Relaxed structures: Ta4VMn5

In Ta4VMn5, every Mn atom was replaced by Ti, Cr or Fe. Each began in the structure of Ta4VMn5, and the atoms and the lattice relaxed within its symmetry.

Ta4VMn5 (P4/mmm), relaxed in r2SCAN+rVV10:
{"group": "P4/mmm", "cell": {"a": 3.004, "c": 15.003}, "sites": [["Mn", "1d", 0.5, 0.5, 0.5], ["Mn", "2h", 0.5, 0.5, 0.0929], ["Mn", "2h", 0.5, 0.5, 0.2966], ["Ta", "2g", 0, 0, 0.1947], ["Ta", "2g", 0, 0, 0.3982], ["V", "1a", 0, 0, 0]]}

Ta4VTi5 (P4/mmm), unstable to distortion according to a learned potential, relaxed in PBEsol:
{"group": "P4/mmm", "cell": {"a": 3.196, "c": 16.079}, "sites": [["Ta", "2g", 0, 0, 0.1928], ["Ta", "2g", 0, 0, 0.3979], ["Ti", "1d", 0.5, 0.5, 0.5], ["Ti", "2h", 0.5, 0.5, 0.0887], ["Ti", "2h", 0.5, 0.5, 0.2952], ["V", "1a", 0, 0, 0]]}

Ta4VTi5 (P4/mmm), unstable to distortion according to a learned potential, relaxed in r2SCAN+rVV10:
{"group": "P4/mmm", "cell": {"a": 3.196, "c": 16.435}, "sites": [["Ta", "2g", 0, 0, 0.1922], ["Ta", "2g", 0, 0, 0.3984], ["Ti", "1d", 0.5, 0.5, 0.5], ["Ti", "2h", 0.5, 0.5, 0.0875], ["Ti", "2h", 0.5, 0.5, 0.2955], ["V", "1a", 0, 0, 0]]}

Ta4VCr5 (P4/mmm), relaxed in PBEsol:
{"group": "P4/mmm", "cell": {"a": 3.033, "c": 15.119}, "sites": [["Cr", "1d", 0.5, 0.5, 0.5], ["Cr", "2h", 0.5, 0.5, 0.092], ["Cr", "2h", 0.5, 0.5, 0.2959], ["Ta", "2g", 0, 0, 0.1946], ["Ta", "2g", 0, 0, 0.3981], ["V", "1a", 0, 0, 0]]}

Ta4VCr5 (P4/mmm), relaxed in r2SCAN+rVV10:
{"group": "P4/mmm", "cell": {"a": 3.044, "c": 15.176}, "sites": [["Cr", "1d", 0.5, 0.5, 0.5], ["Cr", "2h", 0.5, 0.5, 0.0919], ["Cr", "2h", 0.5, 0.5, 0.2958], ["Ta", "2g", 0, 0, 0.1947], ["Ta", "2g", 0, 0, 0.3981], ["V", "1a", 0, 0, 0]]}

Ta4VFe5 (P4/mmm), spin-polarized, relaxed in PBEsol:
{"group": "P4/mmm", "cell": {"a": 2.994, "c": 14.963}, "sites": [["Fe", "1d", 0.5, 0.5, 0.5], ["Fe", "2h", 0.5, 0.5, 0.09], ["Fe", "2h", 0.5, 0.5, 0.2952], ["Ta", "2g", 0, 0, 0.1928], ["Ta", "2g", 0, 0, 0.3975], ["V", "1a", 0, 0, 0]]}

Ta4VFe5 (P4/mmm), spin-polarized, relaxed in r2SCAN+rVV10 (doubtful):
{"group": "P4/mmm", "cell": {"a": 3.026, "c": 15.183}, "sites": [["Fe", "1d", 0.5, 0.5, 0.5], ["Fe", "2h", 0.5, 0.5, 0.0919], ["Fe", "2h", 0.5, 0.5, 0.2976], ["Ta", "2g", 0, 0, 0.1964], ["Ta", "2g", 0, 0, 0.3987], ["V", "1a", 0, 0, 0]]}

Ta4VTi5 (P4/mmm), held on the lattice of Ta4VMn5, relaxed in r2SCAN:
{"group": "P4/mmm", "cell": {"a": 3.012, "c": 15.042}, "sites": [["Ta", "2g", 0, 0, 0.1926], ["Ta", "2g", 0, 0, 0.3976], ["Ti", "1d", 0.5, 0.5, 0.5], ["Ti", "2h", 0.5, 0.5, 0.0889], ["Ti", "2h", 0.5, 0.5, 0.2948], ["V", "1a", 0, 0, 0]]}

Ta4VTi5 (P4/mmm), held on the lattice of Ta4VMn5, relaxed in PBEsol:
{"group": "P4/mmm", "cell": {"a": 2.993, "c": 14.95}, "sites": [["Ta", "2g", 0, 0, 0.1929], ["Ta", "2g", 0, 0, 0.3978], ["Ti", "1d", 0.5, 0.5, 0.5], ["Ti", "2h", 0.5, 0.5, 0.0894], ["Ti", "2h", 0.5, 0.5, 0.2952], ["V", "1a", 0, 0, 0]]}

Ta4VTi5 (P4/mmm), held on the lattice of Ta4VMn5, relaxed in r2SCAN+rVV10:
{"group": "P4/mmm", "cell": {"a": 3.004, "c": 15.003}, "sites": [["Ta", "2g", 0, 0, 0.1927], ["Ta", "2g", 0, 0, 0.3977], ["Ti", "1d", 0.5, 0.5, 0.5], ["Ti", "2h", 0.5, 0.5, 0.089], ["Ti", "2h", 0.5, 0.5, 0.2949], ["V", "1a", 0, 0, 0]]}
